Relaxed structures: La2Zn2AsSbO2

In La2Zn2AsSbO2, one Zn atom in 8 was replaced by Al, Cd or In. All runs used one cell of 32 atoms, in which the atoms and the lattice relaxed.

La2Zn2AsSbO2 (P4mm), relaxed in HISS+SOC:
{"group": "P4mm", "cell": {"a": 4.153, "c": 9.382}, "sites": [["As", "1b", 0.5, 0.5, 0.1899], ["La", "1a", 0, 0, 0.9974], ["La", "1b", 0.5, 0.5, 0.747], ["O", "2c", 0, 0.5, 0.8716], ["Sb", "1a", 0, 0, 0.535], ["Zn", "2c", 0, 0.5, 0.3519]]}

Al substituting for Zn in La2Zn2AsSbO2 (P4mm), 1 in 8, relaxed in r2SCAN:
32
Lattice="0 8.3923 0 -8.375 0 0 4.1875 4.1961 9.2422" pbc="T T T"
O -4.183 2.095 1.181
O -0.004 2.095 1.181
O -6.281 4.196 1.183
O -2.094 4.196 1.181
O -4.183 6.297 1.181
O -0.004 6.297 1.181
O -6.281 8.392 1.189
O -2.094 8.392 1.174
La -6.281 2.102 2.336
La -2.094 2.105 2.341
La -6.281 6.29 2.336
La -2.094 6.287 2.341
Sb -4.189 4.196 4.287
Sb 0.002 4.196 4.287
Sb -4.185 8.392 4.329
Sb -0.002 8.392 4.329
Zn -2.094 4.196 5.99
Zn 2.094 4.196 6.001
Zn -4.146 6.257 6
Zn -0.042 6.257 6
Al 2.094 8.392 6.003
Zn -4.146 10.528 6
Zn -0.042 10.528 6
Zn -2.094 8.392 6.057
As -2.094 6.283 7.517
As 2.094 6.334 7.451
As -2.094 10.502 7.517
As 2.094 10.451 7.451
La -4.185 4.196 9.233
La -0.003 4.196 9.233
La -4.186 8.392 9.238
La -0.002 8.392 9.238

Al substituting for Zn in La2Zn2AsSbO2 (P4mm), 1 in 8, relaxed in PBEsol:
32
Lattice="0 8.3187 0 -8.2964 0 0 4.1482 4.1593 9.0641" pbc="T T T"
O -4.145 2.077 1.156
O -0.004 2.077 1.156
O -6.222 4.159 1.16
O -2.074 4.159 1.157
O -4.145 6.242 1.156
O -0.004 6.242 1.156
O -6.222 8.319 1.165
O -2.074 8.319 1.151
La -6.222 2.082 2.304
La -2.074 2.085 2.308
La -6.222 6.237 2.304
La -2.074 6.233 2.308
Sb -4.148 4.159 4.164
Sb -0.001 4.159 4.164
Sb -4.138 8.319 4.207
Sb -0.01 8.319 4.207
Zn -2.074 4.159 5.882
Zn 2.074 4.159 5.879
Zn -4.109 6.201 5.887
Zn -0.039 6.201 5.887
Al 2.074 8.319 5.89
Zn -4.109 10.436 5.887
Zn -0.039 10.436 5.887
Zn -2.074 8.319 5.953
As 2.074 6.267 7.349
As 2.074 10.37 7.349
As -2.074 6.225 7.414
As -2.074 10.412 7.414
La -4.147 4.159 9.035
La -0.002 4.159 9.035
La -4.146 8.319 9.044
La -0.002 8.319 9.044

Cd substituting for Zn in La2Zn2AsSbO2 (P4mm), 1 in 8, relaxed in r2SCAN:
32
Lattice="0 8.3517 0 -8.3514 0 0 4.1757 4.1758 9.3892" pbc="T T T"
La -8.343 4.176 0.011
La -4.184 4.176 0.011
La -4.177 8.352 0.018
La 0.001 8.352 0.018
O -4.183 2.093 1.203
O 0.007 2.093 1.203
O -6.264 4.176 1.208
O -2.088 4.176 1.178
O -4.183 6.258 1.203
O 0.007 6.258 1.203
O -6.264 8.352 1.218
O -2.088 8.352 1.206
La -6.264 2.085 2.386
La -2.088 2.095 2.362
La -6.264 6.266 2.386
La -2.088 6.257 2.362
Sb -4.087 8.352 4.318
Sb -0.088 8.352 4.318
Sb -4.171 4.176 4.359
Sb -0.004 4.176 4.359
Zn -2.088 4.176 6.086
Zn 2.088 4.176 6.076
Zn -4.156 6.247 6.087
Zn -0.019 6.247 6.087
Zn -2.088 8.352 6.12
Cd 2.088 8.352 6.083
Zn -4.156 10.456 6.087
Zn -0.019 10.456 6.087
As -2.088 6.259 7.623
As -2.088 10.444 7.623
As 2.088 6.17 7.662
As 2.088 10.533 7.662

Cd substituting for Zn in La2Zn2AsSbO2 (P4mm), 1 in 8, relaxed in PBEsol:
32
Lattice="0 8.2708 0 -8.2708 0 0 4.1354 4.1354 9.2127" pbc="T T T"
La -8.266 0 0
La -4.14 0 0
O -2.068 4.135 1.149
O -4.144 2.073 1.178
O 0.008 2.073 1.178
O -6.203 4.135 1.184
O -4.144 6.198 1.178
O 0.008 6.198 1.178
O -6.203 8.271 1.197
O -2.068 8.271 1.18
La -2.068 2.077 2.326
La -2.068 6.194 2.326
La -6.203 2.066 2.357
La -6.203 6.204 2.357
Sb -4.129 4.135 4.241
Sb -0.006 4.135 4.241
Sb -4.044 8.271 4.203
Sb -0.091 8.271 4.203
Zn -2.068 4.135 5.978
Zn 2.068 4.135 5.961
Zn -4.117 6.187 5.978
Zn -0.018 6.187 5.978
Zn -2.068 8.271 6.015
Cd 2.068 8.271 5.966
Zn -4.117 10.354 5.978
Zn -0.018 10.354 5.978
As -2.068 6.197 7.523
As -2.068 10.345 7.523
As 2.068 6.113 7.556
As 2.068 10.428 7.556
La -4.126 8.271 9.2
La -0.009 8.271 9.2

Cd substituting for Zn in La2Zn2AsSbO2 (P4mm), 1 in 8, relaxed in HISS+SOC:
32
Lattice="0 8.3401 0 -8.3392 0 0 4.1696 4.1701 9.4056" pbc="T T T"
La -4.177 4.17 0.033
La 0.007 4.17 0.033
La -4.17 8.34 0.039
La 0 8.34 0.039
O -4.176 2.09 1.209
O 0.007 2.09 1.209
O -6.254 4.17 1.213
O -2.085 4.17 1.186
O -4.176 6.25 1.209
O 0.007 6.25 1.209
O -6.254 8.34 1.223
O -2.085 8.34 1.212
La -6.254 2.082 2.38
La -2.085 2.091 2.36
La -2.085 6.249 2.36
La -6.254 6.258 2.38
Sb -4.085 8.34 4.333
Sb -0.085 8.34 4.333
Sb -4.165 4.17 4.369
Sb -0.005 4.17 4.369
Zn -2.085 4.17 6.092
Zn 2.085 4.17 6.077
Zn -4.151 6.238 6.093
Zn -0.019 6.238 6.093
Zn -2.085 8.34 6.127
Cd 2.085 8.34 6.09
Zn -4.151 10.442 6.093
Zn -0.019 10.442 6.093
As -2.085 6.25 7.623
As -2.085 10.43 7.623
As 2.085 6.164 7.658
As 2.085 10.516 7.658

Cd substituting for Zn in La2Zn2AsSbO2 (P4mm), 1 in 8, relaxed in HSE06:
32
Lattice="0 8.356 0 -8.3556 0 0 4.1778 4.178 9.406" pbc="T T T"
La -4.185 4.178 0.034
La 0.007 4.178 0.034
La -4.178 8.356 0.04
La 0.001 8.356 0.04
O -4.185 2.094 1.208
O 0.007 2.094 1.208
O -6.267 4.178 1.213
O -2.089 4.178 1.185
O -4.185 6.262 1.208
O 0.007 6.262 1.208
O -6.267 8.356 1.223
O -2.089 8.356 1.21
La -6.267 2.086 2.378
La -2.089 2.095 2.356
La -6.267 6.27 2.378
La -2.089 6.261 2.356
Sb -4.091 8.356 4.317
Sb -0.087 8.356 4.317
Sb -4.172 4.178 4.351
Sb -0.005 4.178 4.351
Zn -2.089 4.178 6.093
Zn 2.089 4.178 6.077
Zn -4.159 6.25 6.094
Zn -0.019 6.25 6.094
Zn -2.089 8.356 6.13
Cd 2.089 8.356 6.089
Zn -4.159 10.462 6.094
Zn -0.019 10.462 6.094
As -2.089 6.261 7.644
As -2.089 10.451 7.644
As 2.089 6.177 7.677
As 2.089 10.536 7.677

In substituting for Zn in La2Zn2AsSbO2 (P4mm), 1 in 8, relaxed in r2SCAN:
32
Lattice="0 8.4347 0 -8.4129 0 0 4.2065 4.2173 9.2798" pbc="T T T"
La -8.4 4.217 0.004
La -4.22 4.217 0.004
La -4.21 8.435 0.017
La 0.004 8.435 0.017
O -2.103 4.217 1.133
O -4.212 2.115 1.186
O 0.006 2.115 1.186
O -6.31 4.217 1.191
O -4.212 6.32 1.186
O 0.006 6.32 1.186
O -6.31 8.435 1.229
O -2.103 8.435 1.203
La -6.31 2.111 2.35
La -2.103 2.122 2.322
La -6.31 6.324 2.35
La -2.103 6.313 2.322
Sb -4.178 4.217 4.27
Sb -0.029 4.217 4.27
Sb -4.097 8.435 4.324
Sb -0.109 8.435 4.324
Zn 2.103 4.217 5.911
Zn -2.103 4.217 6.015
Zn -4.143 6.254 6.025
Zn -0.064 6.254 6.025
Zn -4.143 10.616 6.025
Zn -0.064 10.616 6.025
Zn -2.103 8.435 6.14
In 2.103 8.435 6.063
As 2.103 6.173 7.52
As 2.103 10.696 7.52
As -2.103 6.301 7.562
As -2.103 10.568 7.562

In substituting for Zn in La2Zn2AsSbO2 (P4mm), 1 in 8, relaxed in PBEsol:
32
Lattice="0 8.3543 0 -8.3361 0 0 4.168 4.1771 9.0965" pbc="T T T"
O -2.084 4.177 1.102
O -4.176 2.095 1.161
O 0.008 2.095 1.161
O -6.252 4.177 1.169
O -4.176 6.259 1.161
O 0.008 6.259 1.161
O -6.252 8.354 1.211
O -2.084 8.354 1.171
La -6.252 2.093 2.321
La -2.084 2.105 2.281
La -2.084 6.25 2.281
La -6.252 6.262 2.321
Sb -4.133 4.177 4.151
Sb -0.035 4.177 4.151
Sb -4.041 8.354 4.202
Sb -0.127 8.354 4.202
Zn 2.084 4.177 5.788
Zn -2.084 4.177 5.91
Zn -4.103 6.196 5.911
Zn -0.065 6.196 5.911
In 2.084 8.354 5.925
Zn -4.103 10.513 5.911
Zn -0.065 10.513 5.911
Zn -2.084 8.354 6.043
As 2.084 6.119 7.408
As 2.084 10.59 7.408
As -2.084 6.238 7.461
As -2.084 10.471 7.461
La -4.159 4.177 9.094
La -0.009 4.177 9.094
La -4.152 8.354 9.076
La -0.016 8.354 9.076

In substituting for Zn in La2Zn2AsSbO2 (P4mm), 1 in 8, relaxed in HSE06:
32
Lattice="0 8.4696 0 -8.3711 0 0 4.1856 4.2348 9.3308" pbc="T T T"
La -8.355 4.235 0.03
La -4.201 4.235 0.03
La -4.189 8.47 0.045
La 0.003 8.47 0.045
O -2.093 4.235 1.132
O -4.191 2.125 1.194
O 0.006 2.125 1.194
O -6.278 4.235 1.203
O -4.191 6.345 1.194
O 0.006 6.345 1.194
O -6.278 8.47 1.243
O -2.093 8.47 1.224
La -2.093 2.129 2.321
La -2.093 6.34 2.321
La -6.278 2.118 2.352
La -6.278 6.352 2.352
Sb -4.134 4.235 4.268
Sb -0.051 4.235 4.268
Sb -4.097 8.47 4.346
Sb -0.088 8.47 4.346
Zn 2.093 4.235 5.893
Zn -4.129 6.277 6.041
Zn -0.057 6.277 6.041
Zn -4.129 10.662 6.041
Zn -0.057 10.662 6.041
Zn -2.093 4.235 6.075
Zn -2.093 8.47 6.174
In 2.093 8.47 6.157
As 2.093 6.15 7.557
As -2.093 6.326 7.607
As -2.093 10.613 7.607
As 2.093 10.789 7.557
